Relaxed structures: HfCo2Ga

One point defect at a time was put into HfCo2Ga: Co vacancy; Ga vacancy; Ga interstitial. The perfect cell has 32 atoms. Its lattice was held, and the atoms relaxed.

HfCo2Ga (P63/mmc), relaxed in PBEsol:
{"group": "P6_3/mmc", "cell": {"a": 4.009, "c": 7.89}, "sites": [["Co", "4f", "1/3", "2/3", 0.5927], ["Ga", "2a", 0, 0, 0], ["Hf", "2c", "1/3", "2/3", 0.25]]}

A neutral Co vacancy in HfCo2Ga (P63/mmc), 32-atom cell, spin-polarized, relaxed in r2SCAN:
{"group": "P3m1", "cell": {"a": 8.048, "c": 7.94}, "sites": [["Co", "1a", 0, 0, 0.6063], ["Co", "1a", 0, 0, 0.9019], ["Co", "1c", "2/3", "1/3", 0.0576], ["Co", "3d", 0.0049, 0.5024, 0.5894], ["Co", "3d", 0.1667, 0.3334, 0.4019], ["Co", "3d", 0.1696, 0.3392, 0.1071], ["Co", "3d", 0.5017, 0.0034, 0.9081], ["Ga", "1b", "1/3", "2/3", 0.0048], ["Ga", "1b", "1/3", "2/3", 0.4822], ["Ga", "3d", 0.3261, 0.1631, 0.0019], ["Ga", "3d", 0.3285, 0.1642, 0.5086], ["Hf", "1a", 0, 0, 0.2546], ["Hf", "1c", "2/3", "1/3", 0.7212], ["Hf", "3d", 0.1716, 0.3433, 0.7534], ["Hf", "3d", 0.5144, 0.0288, 0.2511]]}

A neutral Co vacancy in HfCo2Ga (P63/mmc), 32-atom cell, spin-polarized, relaxed in PBEsol:
{"group": "P3m1", "cell": {"a": 8.018, "c": 7.89}, "sites": [["Co", "1a", 0, 0, 0.6044], ["Co", "1a", 0, 0, 0.9035], ["Co", "1c", "2/3", "1/3", 0.0664], ["Co", "3d", 0.0055, 0.5028, 0.5864], ["Co", "3d", 0.1663, 0.3325, 0.4093], ["Co", "3d", 0.168, 0.336, 0.0966], ["Co", "3d", 0.5011, 0.0021, 0.9126], ["Ga", "1b", "1/3", "2/3", 0.0109], ["Ga", "1b", "1/3", "2/3", 0.4793], ["Ga", "3d", 0.3274, 0.1637, 0.9994], ["Ga", "3d", 0.3316, 0.1658, 0.5077], ["Hf", "1a", 0, 0, 0.2541], ["Hf", "1c", "2/3", "1/3", 0.7312], ["Hf", "3d", 0.1711, 0.3423, 0.7532], ["Hf", "3d", 0.5083, 0.0166, 0.2491]]}

A neutral Ga vacancy in HfCo2Ga (P63/mmc), 32-atom cell, spin-polarized, relaxed in r2SCAN:
{"group": "P-3m1", "cell": {"a": 8.048, "c": 7.94}, "sites": [["Co", "2d", "1/3", "2/3", 0.1079], ["Co", "2d", "1/3", "2/3", 0.4094], ["Co", "6i", 0.1573, 0.3147, 0.9238], ["Co", "6i", 0.1678, 0.3356, 0.597], ["Ga", "1b", 0, 0, 0.5], ["Ga", "3e", 0, 0.5, 0], ["Ga", "3f", 0, 0.5, 0.5], ["Hf", "2d", "1/3", "2/3", 0.7595], ["Hf", "6i", 0.1647, 0.3294, 0.2607]]}

A neutral Ga vacancy in HfCo2Ga (P63/mmc), 32-atom cell, spin-polarized, relaxed in PBEsol:
{"group": "P-3m1", "cell": {"a": 8.018, "c": 7.89}, "sites": [["Co", "2d", "1/3", "2/3", 0.0902], ["Co", "2d", "1/3", "2/3", 0.4161], ["Co", "6i", 0.1577, 0.3155, 0.921], ["Co", "6i", 0.1672, 0.3345, 0.5924], ["Ga", "1b", 0, 0, 0.5], ["Ga", "3e", 0, 0.5, 0], ["Ga", "3f", 0, 0.5, 0.5], ["Hf", "2d", "1/3", "2/3", 0.7567], ["Hf", "6i", 0.1671, 0.3343, 0.256]]}

A neutral Ga interstitial in HfCo2Ga (P63/mmc), 32-atom cell, spin-polarized, relaxed in r2SCAN (doubtful):
33
Lattice="0 0 7.9402 8.0477 0 0 4.0238 6.9695 0" pbc="T T T"
Ga 6.036 3.415 0.02
Co 6.036 1.101 0.644
Ga 2.012 1.179 0.689
Co 3.996 4.57 0.729
Co 8.075 4.57 0.729
Co 2.012 3.445 1.293
Hf 6.036 5.664 1.979
Hf 4.239 2.171 2.124
Hf 7.833 2.171 2.124
Hf 10.06 5.945 2.072
Co 2.012 1.113 3.132
Co 3.992 4.556 3.138
Co 8.08 4.556 3.138
Co 6.036 1.095 3.509
Ga 2.012 3.407 3.861
Ga 6.036 3.403 4.024
Ga 4.023 6.9 3.955
Ga 8.049 6.9 3.955
Co 6.036 5.734 4.483
Co 3.963 2.28 4.895
Co 8.108 2.28 4.895
Co 10.06 5.688 4.868
Hf 2.012 0.82 5.848
Hf 4.251 4.708 5.91
Hf 7.821 4.708 5.91
Hf 6.036 1.096 6.04
Ga 2.012 3.406 6.72
Co 10.06 5.672 7.229
Co 3.978 2.258 7.292
Co 8.093 2.258 7.292
Co 6.036 5.8 7.383
Ga 8.119 6.872 7.92
Ga 12 6.872 7.92

A neutral Ga interstitial in HfCo2Ga (P63/mmc), 32-atom cell, spin-polarized, relaxed in PBEsol:
33
Lattice="0 0 7.89 8.0184 0 0 4.0092 6.9441 0" pbc="T T T"
Co 6.014 1.104 0.584
Ga 2.005 1.165 0.73
Co 3.936 4.532 0.656
Co 8.092 4.532 0.656
Co 2.005 3.387 1.725
Hf 10.023 5.881 1.931
Hf 6.014 5.575 1.967
Hf 4.253 2.199 2.065
Hf 7.775 2.199 2.065
Co 2.005 1.129 3.133
Co 3.937 4.509 3.162
Co 8.091 4.509 3.162
Co 6.014 1.061 3.417
Ga 4.038 6.851 3.891
Ga 7.989 6.851 3.891
Ga 6.014 3.421 3.968
Ga 2.005 3.396 4.124
Co 6.014 5.719 4.52
Co 4.008 2.233 4.71
Co 8.02 2.233 4.71
Co 10.023 5.743 4.693
Hf 2.005 0.982 5.808
Hf 6.014 1.195 5.943
Hf 4.161 4.598 5.856
Hf 7.866 4.598 5.856
Co 10.023 5.762 7.009
Co 3.981 2.229 7.26
Co 8.047 2.229 7.26
Ga 10.023 3.481 7.256
Co 6.014 5.763 7.251
Ga 3.959 6.82 7.804
Ga 8.069 6.82 7.804
Ga 6.014 3.445 7.885
